Relaxed structures: Cs3Cl2Br

Films of Cs3Cl2Br were cut with (10-10) or (11-20) faces. Each has the bulk's composition, and bare surfaces. Indices refer to the conventional cell of the ordered crystal (P-3m1). On the cubic axes of the simpler crystal in which Cl and Br aren't told apart, (10-10) is of the type {211} and (11-20) is of the type {110}. The in-plane lattice was held at the bulk's, and all atoms relaxed.

Cs3Cl2Br (P-3m1), relaxed in PBEsol+D3(BJ) (SIESTA):
{"group": "P-3m1", "cell": {"a": 4.856, "c": 11.933}, "sites": [["Br", "1b", 0, 0, 0.5], ["Cl", "2d", "1/3", "2/3", 0.1613], ["Cs", "1a", 0, 0, 0], ["Cs", "2d", "1/3", "2/3", 0.6774]]}

The (10-10) surface of Cs3Cl2Br (P-3m1), 12.8 Å film, relaxed in HSE06 (our DFT code):
18
Lattice="5.0489 0 0 0 12.382 0 0 0 24.4142" pbc="T T F"
Cs 0 8.304 6.576
Cl 0 1.626 6.686
Br 2.524 6.391 7.742
Cs 2.524 0.085 7.983
Cs 0 3.955 9.045
Cl 0 10.223 9.247
Cl 2.524 2.02 10.802
Cs 2.524 8.333 10.855
Cs 0 0 12.207
Br 0 6.191 12.207
Cs 2.524 4.049 13.559
Cl 2.524 10.362 13.612
Cl 0 2.159 15.167
Cs 0 8.427 15.37
Cs 2.524 12.297 16.431
Br 2.524 5.991 16.673
Cl 0 10.756 17.729
Cs 0 4.078 17.839

The (10-10) surface of Cs3Cl2Br (P-3m1), 12.8 Å film, relaxed in PBEsol (our DFT code):
18
Lattice="4.9425 0 0 0 12.131 0 0 0 24.4142" pbc="T T F"
Cs 0 8.161 6.666
Cl 0 1.619 6.787
Br 2.471 6.266 7.833
Cs 2.471 0.081 8.069
Cs 0 3.89 9.128
Cl 0 10.023 9.312
Cl 2.471 1.985 10.825
Cs 2.471 8.17 10.873
Cs 0 0 12.207
Br 0 6.066 12.207
Cs 2.471 3.961 13.541
Cl 2.471 10.147 13.589
Cl 0 2.108 15.103
Cs 0 8.241 15.287
Cs 2.471 12.051 16.345
Br 2.471 5.866 16.581
Cl 0 10.513 17.627
Cs 0 3.97 17.748

The (10-10) surface of Cs3Cl2Br (P-3m1), 12.8 Å film, relaxed in r2SCAN (our DFT code):
18
Lattice="5.0235 0 0 0 12.3196 0 0 0 24.4142" pbc="T T F"
Cs 0 8.305 6.56
Cl 0 1.613 6.689
Br 2.512 6.374 7.767
Cs 2.512 0.064 8.015
Cs 0 3.946 9.067
Cl 0 10.181 9.274
Cl 2.512 2.017 10.8
Cs 2.512 8.299 10.855
Cs 0 0 12.207
Br 0 6.16 12.207
Cs 2.512 4.021 13.56
Cl 2.512 10.303 13.614
Cl 0 2.138 15.14
Cs 0 8.374 15.347
Cs 2.512 12.256 16.399
Br 2.512 5.945 16.647
Cl 0 10.706 17.725
Cs 0 4.014 17.855

The (10-10) surface of Cs3Cl2Br (P-3m1), 12.8 Å film, relaxed in PBEsol+D3(BJ) (SIESTA):
18
Lattice="4.856 0 0 0 11.9356 0 0 0 24.4142" pbc="T T F"
Cs 0 8.102 6.677
Cl 0 1.633 6.793
Br 2.428 6.193 7.873
Cs 2.428 0.087 8.105
Cs 0 3.852 9.177
Cl 0 9.888 9.355
Cl 2.428 1.967 10.831
Cs 2.428 8.046 10.88
Cs 0 0 12.207
Br 0 5.968 12.207
Cs 2.428 3.89 13.534
Cl 2.428 9.969 13.583
Cl 0 2.048 15.059
Cs 0 8.084 15.237
Cs 2.428 11.848 16.309
Br 2.428 5.743 16.541
Cl 0 10.303 17.621
Cs 0 3.834 17.737

The (11-20) surface of Cs3Cl2Br (P-3m1), 12.4 Å film, relaxed in HSE06 (our DFT code):
30
Lattice="12.382 0 0 0 8.7449 0 0 0 22.885" pbc="T T F"
Br 6.191 4.372 6.345
Cs 3.969 1.39 6.475
Cs 8.413 7.355 6.475
Cl 10.409 1.476 6.593
Cs 0 4.372 6.578
Cl 1.973 7.269 6.593
Br 6.191 0 8.842
Cs 8.334 2.951 8.844
Cs 4.048 5.794 8.844
Cs 0 0 8.936
Cl 2.032 2.893 8.874
Cl 10.35 5.852 8.874
Cs 4.014 1.425 11.443
Cl 10.344 1.499 11.443
Cs 0 4.372 11.443
Br 6.191 4.372 11.443
Cl 2.038 7.246 11.443
Cs 8.368 7.32 11.443
Cs 0 0 13.949
Br 6.191 0 14.043
Cl 2.032 2.893 14.011
Cs 8.334 2.951 14.041
Cs 4.048 5.794 14.041
Cl 10.35 5.852 14.011
Cl 10.409 1.476 16.292
Cs 0 4.372 16.307
Cl 1.973 7.269 16.292
Cs 3.969 1.39 16.41
Cs 8.413 7.355 16.41
Br 6.191 4.372 16.54

The (11-20) surface of Cs3Cl2Br (P-3m1), 12.4 Å film, relaxed in PBEsol (our DFT code):
30
Lattice="12.131 0 0 0 8.5607 0 0 0 22.885" pbc="T T F"
Br 6.066 4.28 6.453
Cs 3.889 1.366 6.571
Cs 8.242 7.195 6.571
Cl 10.2 1.441 6.683
Cs 0 4.28 6.666
Cl 1.931 7.12 6.683
Br 6.066 0 8.901
Cl 1.987 2.832 8.93
Cs 8.17 2.888 8.903
Cs 3.961 5.673 8.903
Cl 10.144 5.729 8.93
Cs 0 0 8.996
Cs 3.93 1.397 11.443
Cl 10.13 1.47 11.443
Cs 0 4.28 11.443
Br 6.066 4.28 11.443
Cl 2.001 7.091 11.443
Cs 8.201 7.164 11.443
Cs 0 0 13.889
Br 6.066 0 13.984
Cl 1.987 2.832 13.955
Cs 8.17 2.888 13.982
Cs 3.961 5.673 13.982
Cl 10.144 5.729 13.955
Cl 10.2 1.441 16.202
Cs 0 4.28 16.219
Cl 1.931 7.12 16.202
Cs 3.889 1.366 16.314
Cs 8.242 7.195 16.314
Br 6.066 4.28 16.432

The (11-20) surface of Cs3Cl2Br (P-3m1), 12.4 Å film, relaxed in r2SCAN (our DFT code):
30
Lattice="12.3196 0 0 0 8.7009 0 0 0 22.885" pbc="T T F"
Br 6.16 4.35 6.368
Cs 3.943 1.388 6.48
Cs 8.377 7.313 6.48
Cl 10.365 1.465 6.604
Cs 0 4.35 6.577
Cl 1.955 7.236 6.604
Br 6.16 0 8.86
Cl 2.016 2.878 8.894
Cs 8.301 2.936 8.867
Cs 4.018 5.765 8.867
Cl 10.304 5.823 8.894
Cs 0 0 8.966
Cs 3.988 1.42 11.443
Cl 10.286 1.496 11.443
Cs 0 4.35 11.443
Br 6.16 4.35 11.443
Cl 2.033 7.205 11.443
Cs 8.332 7.281 11.443
Cs 0 0 13.919
Br 6.16 0 14.025
Cl 2.016 2.878 13.991
Cs 8.301 2.936 14.018
Cs 4.018 5.765 14.018
Cl 10.304 5.823 13.991
Cl 10.365 1.465 16.281
Cs 0 4.35 16.308
Cl 1.955 7.236 16.281
Cs 3.943 1.388 16.405
Cs 8.377 7.313 16.405
Br 6.16 4.35 16.517

The (11-20) surface of Cs3Cl2Br (P-3m1), 12.4 Å film, relaxed in PBEsol+D3(BJ) (SIESTA):
30
Lattice="11.9356 0 0 0 8.4108 0 0 0 22.885" pbc="T T F"
Br 5.968 4.205 6.484
Cs 3.828 1.345 6.596
Cs 8.107 7.065 6.596
Cl 10.041 1.411 6.696
Cs 0 4.205 6.677
Cl 1.894 7 6.696
Br 5.968 0 8.944
Cs 8.044 2.836 8.941
Cs 3.892 5.575 8.941
Cs 0 0 9.035
Cl 1.951 2.784 8.961
Cl 9.985 5.626 8.961
Cs 3.861 1.378 11.443
Cl 9.961 1.446 11.443
Cs 0 4.205 11.443
Br 5.968 4.205 11.443
Cl 1.975 6.964 11.443
Cs 8.074 7.033 11.443
Cs 0 0 13.85
Br 5.968 0 13.941
Cl 1.951 2.784 13.924
Cs 8.044 2.836 13.944
Cs 3.892 5.575 13.944
Cl 9.985 5.626 13.924
Cl 10.041 1.411 16.189
Cs 0 4.205 16.208
Cl 1.894 7 16.189
Cs 3.828 1.345 16.289
Cs 8.107 7.065 16.289
Br 5.968 4.205 16.401
